Relaxed structures: Nb5Ga2Sb

One point defect at a time was put into Nb5Ga2Sb: Nb vacancy (4-fold site); Nb-on-Sb antisite; C interstitial. The perfect cell has 32 atoms. Its lattice was held, and the atoms relaxed.

Nb5Ga2Sb (I4/mcm), relaxed in r2SCAN:
{"group": "I4/mcm", "cell": {"a": 6.801, "c": 12.214}, "sites": [["Ga", "8h", 0.132, 0.368, 0.5], ["Nb", "4c", 0, 0, 0], ["Nb", "16l", 0.1631, 0.3369, 0.1479], ["Sb", "4a", 0, 0, 0.25]]}

Nb5Ga2Sb (I4/mcm), relaxed in PBEsol:
{"group": "I4/mcm", "cell": {"a": 6.755, "c": 12.119}, "sites": [["Ga", "8h", 0.1326, 0.3674, 0.5], ["Nb", "4c", 0, 0, 0], ["Nb", "16l", 0.1628, 0.3372, 0.1482], ["Sb", "4a", 0, 0, 0.25]]}

A neutral Nb vacancy (4-fold site) in Nb5Ga2Sb (I4/mcm), 32-atom cell, relaxed in r2SCAN:
{"group": "C2/m", "cell": {"a": 9.618, "b": 12.214, "c": 9.618, "beta": 90.0}, "sites": [["Ga", "4i", 0.1048, 0, 0.7669], ["Ga", "4i", 0.1227, 0.5, 0.2498], ["Ga", "4i", 0.2307, 0, 0.1052], ["Ga", "4i", 0.2494, 0, 0.378], ["Nb", "2b", 0, 0.5, 0], ["Nb", "2c", 0, 0, 0.5], ["Nb", "2d", 0, 0.5, 0.5], ["Nb", "8j", 0.0857, 0.3557, 0.755], ["Nb", "8j", 0.093, 0.1561, 0.2566], ["Nb", "8j", 0.2417, 0.3464, 0.0898], ["Nb", "8j", 0.2461, 0.146, 0.5861], ["Sb", "4g", 0, 0.2416, 0], ["Sb", "4h", 0, 0.2555, 0.5]]}

A neutral Nb vacancy (4-fold site) in Nb5Ga2Sb (I4/mcm), 32-atom cell, relaxed in PBEsol:
{"group": "C2/m", "cell": {"a": 9.553, "b": 12.119, "c": 9.553, "beta": 90.0}, "sites": [["Ga", "4i", 0.103, 0, 0.7689], ["Ga", "4i", 0.122, 0.5, 0.25], ["Ga", "4i", 0.2291, 0, 0.1031], ["Ga", "4i", 0.2496, 0, 0.3784], ["Nb", "2b", 0, 0.5, 0], ["Nb", "2c", 0, 0, 0.5], ["Nb", "2d", 0, 0.5, 0.5], ["Nb", "8j", 0.0864, 0.3554, 0.756], ["Nb", "8j", 0.094, 0.1568, 0.2571], ["Nb", "8j", 0.241, 0.3451, 0.0917], ["Nb", "8j", 0.2454, 0.1461, 0.5867], ["Sb", "4g", 0, 0.2402, 0], ["Sb", "4h", 0, 0.2564, 0.5]]}

A neutral Nb-on-Sb antisite in Nb5Ga2Sb (I4/mcm), 32-atom cell, relaxed in r2SCAN:
{"group": "C222", "cell": {"a": 9.618, "b": 12.214, "c": 9.618}, "sites": [["Ga", "4k", 0.25, 0.25, 0.118], ["Ga", "4k", 0.25, 0.25, 0.3809], ["Ga", "8l", 0.1187, 0.2514, 0.7502], ["Nb", "2a", 0, 0, 0], ["Nb", "4g", 0, 0.2519, 0], ["Nb", "4h", 0, 0.2497, 0.5], ["Nb", "8l", 0.0839, 0.1019, 0.245], ["Nb", "8l", 0.0869, 0.3985, 0.2506], ["Nb", "8l", 0.2443, 0.1014, 0.915], ["Nb", "8l", 0.2493, 0.102, 0.5856], ["Sb", "2b", 0, 0.5, 0], ["Sb", "2c", 0, 0.5, 0.5], ["Sb", "2d", 0, 0, 0.5]]}

A neutral Nb-on-Sb antisite in Nb5Ga2Sb (I4/mcm), 32-atom cell, relaxed in PBEsol:
{"group": "C222", "cell": {"a": 9.553, "b": 12.119, "c": 9.553}, "sites": [["Ga", "4k", 0.25, 0.25, 0.1174], ["Ga", "4k", 0.25, 0.25, 0.3815], ["Ga", "8l", 0.1181, 0.2516, 0.7502], ["Nb", "2a", 0, 0, 0], ["Nb", "4g", 0, 0.2519, 0], ["Nb", "4h", 0, 0.2496, 0.5], ["Nb", "8l", 0.0842, 0.1015, 0.2449], ["Nb", "8l", 0.0875, 0.399, 0.2506], ["Nb", "8l", 0.2441, 0.1009, 0.9147], ["Nb", "8l", 0.2494, 0.1017, 0.5862], ["Sb", "2b", 0, 0.5, 0], ["Sb", "2c", 0, 0.5, 0.5], ["Sb", "2d", 0, 0, 0.5]]}

A neutral C interstitial in Nb5Ga2Sb (I4/mcm), 32-atom cell, relaxed in r2SCAN:
{"group": "Amm2", "cell": {"a": 9.618, "b": 9.618, "c": 12.214}, "sites": [["C", "2b", 0.5, 0, 0.998], ["Ga", "4c", 0.1314, 0, 0.7458], ["Ga", "4c", 0.3661, 0, 0.2467], ["Ga", "4d", 0, 0.1331, 0.2496], ["Ga", "4e", 0.5, 0.1324, 0.7504], ["Nb", "4c", 0.1565, 0, 0.0993], ["Nb", "4c", 0.163, 0, 0.3947], ["Nb", "4c", 0.3301, 0, 0.8965], ["Nb", "4c", 0.3399, 0, 0.6009], ["Nb", "4d", 0, 0.1599, 0.8959], ["Nb", "4d", 0, 0.1644, 0.601], ["Nb", "4e", 0.5, 0.1573, 0.3962], ["Nb", "4e", 0.5, 0.1687, 0.1005], ["Nb", "8f", 0.2487, 0.2494, 0.2483], ["Sb", "8f", 0.2474, 0.247, 0.4982]]}

A neutral C interstitial in Nb5Ga2Sb (I4/mcm), 32-atom cell, relaxed in PBEsol:
{"group": "Amm2", "cell": {"a": 9.553, "b": 9.553, "c": 12.119}, "sites": [["C", "2b", 0.5, 0, 0.9981], ["Ga", "4c", 0.1317, 0, 0.7453], ["Ga", "4c", 0.3657, 0, 0.2468], ["Ga", "4d", 0, 0.1336, 0.2495], ["Ga", "4e", 0.5, 0.1326, 0.751], ["Nb", "4c", 0.1567, 0, 0.099], ["Nb", "4c", 0.1626, 0, 0.3951], ["Nb", "4c", 0.3295, 0, 0.8963], ["Nb", "4c", 0.3403, 0, 0.6007], ["Nb", "4d", 0, 0.1597, 0.896], ["Nb", "4d", 0, 0.1642, 0.6004], ["Nb", "4e", 0.5, 0.1571, 0.3966], ["Nb", "4e", 0.5, 0.169, 0.1009], ["Nb", "8f", 0.2488, 0.2495, 0.2483], ["Sb", "8f", 0.2476, 0.2471, 0.4982]]}
